Relaxed structures: In2AlBAs4

Biaxial strain was applied to In2AlBAs4 in the (001) plane. Positive strain is tensile. Indices refer to the conventional cell of the ordered crystal (Amm2). On the tetragonal axes of the simpler crystal in which B and Al aren't told apart, (001) is of the type {001}. The atoms and the rest of the lattice relaxed, so that the only stress is the imposed one.

In2AlBAs4 (Amm2), relaxed in LDA (VASP):
{"group": "Amm2", "cell": {"a": 3.946, "b": 7.916, "c": 11.402}, "sites": [["Al", "2b", 0.5, 0, 0.0008], ["As", "2a", 0, 0, 0.4028], ["As", "2a", 0, 0, 0.8851], ["As", "4e", 0.5, 0.226, 0.6041], ["B", "2b", 0.5, 0, 0.5039], ["In", "4d", 0, 0.2473, 0.2496]]}

In2AlBAs4 (Amm2), relaxed in N12 (VASP):
{"group": "Amm2", "cell": {"a": 3.956, "b": 7.926, "c": 11.472}, "sites": [["Al", "2b", 0.5, 0, 0.0008], ["As", "2a", 0, 0, 0.4022], ["As", "2a", 0, 0, 0.8866], ["As", "4e", 0.5, 0.2268, 0.6039], ["B", "2b", 0.5, 0, 0.5035], ["In", "4d", 0, 0.2485, 0.2495]]}

In2AlBAs4 (Amm2), relaxed in r2SCAN+rVV10 (our DFT code):
{"group": "Amm2", "cell": {"a": 3.974, "b": 7.951, "c": 11.525}, "sites": [["Al", "2b", 0.5, 0, 0.0001], ["As", "2a", 0, 0, 0.4021], ["As", "2a", 0, 0, 0.8857], ["As", "4e", 0.5, 0.2272, 0.6044], ["B", "2b", 0.5, 0, 0.5043], ["In", "4d", 0, 0.2478, 0.2495]]}

In2AlBAs4 (Amm2), relaxed in r2SCAN0 (our DFT code):
{"group": "Amm2", "cell": {"a": 3.963, "b": 7.929, "c": 11.492}, "sites": [["Al", "2b", 0.5, 0, 0.0003], ["As", "2a", 0, 0, 0.4009], ["As", "2a", 0, 0, 0.8863], ["As", "4e", 0.5, 0.227, 0.605], ["B", "2b", 0.5, 0, 0.5039], ["In", "4d", 0, 0.2495, 0.2493]]}

In2AlBAs4 (Amm2), +0.75% biaxial strain in the (001) plane, relaxed in r2SCAN (our DFT code):
{"group": "Amm2", "cell": {"a": 4.021, "b": 8.035, "c": 11.482}, "sites": [["Al", "2b", 0.5, 0, 0], ["As", "2a", 0, 0, 0.4013], ["As", "2a", 0, 0, 0.8865], ["As", "4e", 0.5, 0.2267, 0.6044], ["B", "2b", 0.5, 0, 0.5045], ["In", "4d", 0, 0.2487, 0.2494]]}

In2AlBAs4 (Amm2), +0.75% biaxial strain in the (001) plane, relaxed in PBEsol (our DFT code):
{"group": "Amm2", "cell": {"a": 4.002, "b": 8.023, "c": 11.403}, "sites": [["Al", "2b", 0.5, 0, 0.0011], ["As", "2a", 0, 0, 0.4025], ["As", "2a", 0, 0, 0.8861], ["As", "4e", 0.5, 0.2253, 0.6037], ["B", "2b", 0.5, 0, 0.5038], ["In", "4d", 0, 0.2481, 0.2495]]}

In2AlBAs4 (Amm2), +0.75% biaxial strain in the (001) plane, relaxed in LDA (VASP):
{"group": "Amm2", "cell": {"a": 3.976, "b": 7.976, "c": 11.312}, "sites": [["Al", "2b", 0.5, 0, 0.0013], ["As", "2a", 0, 0, 0.4021], ["As", "2a", 0, 0, 0.886], ["As", "4e", 0.5, 0.2254, 0.604], ["B", "2b", 0.5, 0, 0.5036], ["In", "4d", 0, 0.2481, 0.2495]]}

In2AlBAs4 (Amm2), +0.75% biaxial strain in the (001) plane, relaxed in N12 (VASP):
{"group": "Amm2", "cell": {"a": 3.986, "b": 7.985, "c": 11.39}, "sites": [["Al", "2b", 0.5, 0, 0.0011], ["As", "2a", 0, 0, 0.4016], ["As", "2a", 0, 0, 0.8872], ["As", "4e", 0.5, 0.2264, 0.6038], ["B", "2b", 0.5, 0, 0.5033], ["In", "4d", 0, 0.2491, 0.2495]]}

In2AlBAs4 (Amm2), +0.75% biaxial strain in the (001) plane, relaxed in r2SCAN+rVV10 (our DFT code):
{"group": "Amm2", "cell": {"a": 4.004, "b": 8.012, "c": 11.441}, "sites": [["Al", "2b", 0.5, 0, 0.0004], ["As", "2a", 0, 0, 0.4014], ["As", "2a", 0, 0, 0.8865], ["As", "4e", 0.5, 0.2266, 0.6043], ["B", "2b", 0.5, 0, 0.5041], ["In", "4d", 0, 0.2485, 0.2495]]}

In2AlBAs4 (Amm2), +0.75% biaxial strain in the (001) plane, relaxed in r2SCAN0 (our DFT code):
{"group": "Amm2", "cell": {"a": 3.994, "b": 7.987, "c": 11.414}, "sites": [["Al", "2b", 0.5, 0, 0.0003], ["As", "2a", 0, 0, 0.4004], ["As", "2a", 0, 0, 0.8866], ["As", "4e", 0.5, 0.2267, 0.605], ["B", "2b", 0.5, 0, 0.5041], ["In", "4d", 0, 0.2498, 0.2493]]}

In2AlBAs4 (Amm2), +1.5% biaxial strain in the (001) plane, relaxed in r2SCAN (our DFT code):
{"group": "Amm2", "cell": {"a": 4.051, "b": 8.095, "c": 11.399}, "sites": [["Al", "2b", 0.5, 0, 0.0004], ["As", "2a", 0, 0, 0.4007], ["As", "2a", 0, 0, 0.8872], ["As", "4e", 0.5, 0.2262, 0.6043], ["B", "2b", 0.5, 0, 0.5043], ["In", "4d", 0, 0.2494, 0.2494]]}

In2AlBAs4 (Amm2), +1.5% biaxial strain in the (001) plane, relaxed in PBEsol (our DFT code):
{"group": "Amm2", "cell": {"a": 4.031, "b": 8.083, "c": 11.313}, "sites": [["Al", "2b", 0.5, 0, 0.0014], ["As", "2a", 0, 0, 0.4019], ["As", "2a", 0, 0, 0.8869], ["As", "4e", 0.5, 0.2247, 0.6036], ["B", "2b", 0.5, 0, 0.5036], ["In", "4d", 0, 0.2487, 0.2495]]}

In2AlBAs4 (Amm2), +1.5% biaxial strain in the (001) plane, relaxed in LDA (VASP):
{"group": "Amm2", "cell": {"a": 4.005, "b": 8.035, "c": 11.221}, "sites": [["Al", "2b", 0.5, 0, 0.0017], ["As", "2a", 0, 0, 0.4015], ["As", "2a", 0, 0, 0.8867], ["As", "4e", 0.5, 0.2248, 0.6038], ["B", "2b", 0.5, 0, 0.5034], ["In", "4d", 0, 0.2488, 0.2495]]}

In2AlBAs4 (Amm2), +1.5% biaxial strain in the (001) plane, relaxed in N12 (VASP):
{"group": "Amm2", "cell": {"a": 4.015, "b": 8.045, "c": 11.307}, "sites": [["Al", "2b", 0.5, 0, 0.0013], ["As", "2a", 0, 0, 0.4012], ["As", "2a", 0, 0, 0.8877], ["As", "4e", 0.5, 0.226, 0.6037], ["B", "2b", 0.5, 0, 0.5033], ["In", "4d", 0, 0.2495, 0.2495]]}

In2AlBAs4 (Amm2), +1.5% biaxial strain in the (001) plane, relaxed in r2SCAN+rVV10 (our DFT code):
{"group": "Amm2", "cell": {"a": 4.033, "b": 8.071, "c": 11.355}, "sites": [["Al", "2b", 0.5, 0, 0.0008], ["As", "2a", 0, 0, 0.4008], ["As", "2a", 0, 0, 0.8872], ["As", "4e", 0.5, 0.2261, 0.6042], ["B", "2b", 0.5, 0, 0.504], ["In", "4d", 0, 0.2492, 0.2495]]}

In2AlBAs4 (Amm2), +1.5% biaxial strain in the (001) plane, relaxed in r2SCAN0 (our DFT code):
{"group": "Amm2", "cell": {"a": 4.024, "b": 8.046, "c": 11.335}, "sites": [["Al", "2b", 0.5, 0, 0.0005], ["As", "2a", 0, 0, 0.3998], ["As", "2a", 0, 0, 0.8873], ["As", "4e", 0.5, 0.2262, 0.605], ["B", "2b", 0.5, 0, 0.504], ["In", "4d", 0, 0.2496, 0.7492]]}

In2AlBAs4 (Amm2), +2.25% biaxial strain in the (001) plane, relaxed in r2SCAN (our DFT code):
{"group": "Amm2", "cell": {"a": 4.08, "b": 8.155, "c": 11.314}, "sites": [["Al", "2b", 0.5, 0, 0.0006], ["As", "2a", 0, 0, 0.4001], ["As", "2a", 0, 0, 0.8878], ["As", "4e", 0.5, 0.2257, 0.6042], ["B", "2b", 0.5, 0, 0.5042], ["In", "4d", 0, 0.2499, 0.2494]]}

In2AlBAs4 (Amm2), +2.25% biaxial strain in the (001) plane, relaxed in PBEsol (our DFT code):
{"group": "Amm2", "cell": {"a": 4.061, "b": 8.143, "c": 11.221}, "sites": [["Al", "2b", 0.5, 0, 0.0018], ["As", "2a", 0, 0, 0.4014], ["As", "2a", 0, 0, 0.8876], ["As", "4e", 0.5, 0.2242, 0.6035], ["B", "2b", 0.5, 0, 0.5035], ["In", "4d", 0, 0.2493, 0.2494]]}

In2AlBAs4 (Amm2), +2.25% biaxial strain in the (001) plane, relaxed in LDA (VASP):
{"group": "Amm2", "cell": {"a": 4.035, "b": 8.095, "c": 11.127}, "sites": [["Al", "2b", 0.5, 0, 0.002], ["As", "2a", 0, 0, 0.401], ["As", "2a", 0, 0, 0.8874], ["As", "4e", 0.5, 0.2243, 0.6037], ["B", "2b", 0.5, 0, 0.5032], ["In", "4d", 0, 0.2493, 0.2495]]}

In2AlBAs4 (Amm2), +2.25% biaxial strain in the (001) plane, relaxed in N12 (VASP):
{"group": "Amm2", "cell": {"a": 4.045, "b": 8.104, "c": 11.222}, "sites": [["Al", "2b", 0.5, 0, 0.0015], ["As", "2a", 0, 0, 0.4007], ["As", "2a", 0, 0, 0.8884], ["As", "4e", 0.5, 0.2255, 0.6036], ["B", "2b", 0.5, 0, 0.5032], ["In", "4d", 0, 0.25, 0.7495]]}

In2AlBAs4 (Amm2), +2.25% biaxial strain in the (001) plane, relaxed in r2SCAN+rVV10 (our DFT code):
{"group": "Amm2", "cell": {"a": 4.063, "b": 8.131, "c": 11.267}, "sites": [["Al", "2b", 0.5, 0, 0.001], ["As", "2a", 0, 0, 0.4002], ["As", "2a", 0, 0, 0.8878], ["As", "4e", 0.5, 0.2255, 0.6041], ["B", "2b", 0.5, 0, 0.5039], ["In", "4d", 0, 0.2497, 0.2494]]}

In2AlBAs4 (Amm2), +2.25% biaxial strain in the (001) plane, relaxed in r2SCAN0 (our DFT code):
{"group": "Amm2", "cell": {"a": 4.054, "b": 8.106, "c": 11.254}, "sites": [["Al", "2b", 0.5, 0, 0.0007], ["As", "2a", 0, 0, 0.3992], ["As", "2a", 0, 0, 0.8878], ["As", "4e", 0.5, 0.2257, 0.6049], ["B", "2b", 0.5, 0, 0.504], ["In", "4d", 0, 0.2491, 0.7492]]}

In2AlBAs4 (Amm2), +2.25% biaxial strain in the (001) plane, other dimensions held, relaxed in r2SCAN (our DFT code):
{"group": "Amm2", "cell": {"a": 4.08, "b": 8.155, "c": 11.564}, "sites": [["Al", "2b", 0.5, 0, 0.9997], ["As", "2a", 0, 0, 0.4004], ["As", "2a", 0, 0, 0.8868], ["As", "4e", 0.5, 0.2264, 0.6046], ["B", "2b", 0.5, 0, 0.505], ["In", "4d", 0, 0.2499, 0.2494]]}

In2AlBAs4 (Amm2), +2.25% biaxial strain in the (001) plane, other dimensions held, relaxed in PBEsol (our DFT code):
{"group": "Amm2", "cell": {"a": 4.061, "b": 8.143, "c": 11.492}, "sites": [["Al", "2b", 0.5, 0, 0.0006], ["As", "2a", 0, 0, 0.4017], ["As", "2a", 0, 0, 0.8864], ["As", "4e", 0.5, 0.2249, 0.604], ["B", "2b", 0.5, 0, 0.5044], ["In", "4d", 0, 0.2493, 0.2495]]}

In2AlBAs4 (Amm2), +2.25% biaxial strain in the (001) plane, other dimensions held, relaxed in LDA (VASP):
{"group": "Amm2", "cell": {"a": 4.035, "b": 8.095, "c": 11.401}, "sites": [["Al", "2b", 0.5, 0, 0.0008], ["As", "2a", 0, 0, 0.4013], ["As", "2a", 0, 0, 0.8862], ["As", "4e", 0.5, 0.225, 0.6042], ["B", "2b", 0.5, 0, 0.5042], ["In", "4d", 0, 0.2494, 0.2495]]}

In2AlBAs4 (Amm2), +2.25% biaxial strain in the (001) plane, other dimensions held, relaxed in N12 (VASP):
{"group": "Amm2", "cell": {"a": 4.045, "b": 8.104, "c": 11.472}, "sites": [["Al", "2b", 0.5, 0, 0.0006], ["As", "2a", 0, 0, 0.401], ["As", "2a", 0, 0, 0.8874], ["As", "4e", 0.5, 0.2261, 0.604], ["B", "2b", 0.5, 0, 0.5039], ["In", "4d", 0, 0.2499, 0.7495]]}

In2AlBAs4 (Amm2), +2.25% biaxial strain in the (001) plane, other dimensions held, relaxed in r2SCAN+rVV10 (our DFT code):
{"group": "Amm2", "cell": {"a": 4.063, "b": 8.131, "c": 11.525}, "sites": [["Al", "2b", 0.5, 0, 0], ["As", "2a", 0, 0, 0.4005], ["As", "2a", 0, 0, 0.8867], ["As", "4e", 0.5, 0.2263, 0.6045], ["B", "2b", 0.5, 0, 0.5047], ["In", "4d", 0, 0.2497, 0.2495]]}

In2AlBAs4 (Amm2), +2.25% biaxial strain in the (001) plane, other dimensions held, relaxed in r2SCAN0 (our DFT code):
{"group": "Amm2", "cell": {"a": 4.054, "b": 8.106, "c": 11.492}, "sites": [["Al", "2b", 0.5, 0, 0.9998], ["As", "2a", 0, 0, 0.3995], ["As", "2a", 0, 0, 0.887], ["As", "4e", 0.5, 0.2264, 0.6054], ["B", "2b", 0.5, 0, 0.5047], ["In", "4d", 0, 0.2488, 0.7491]]}
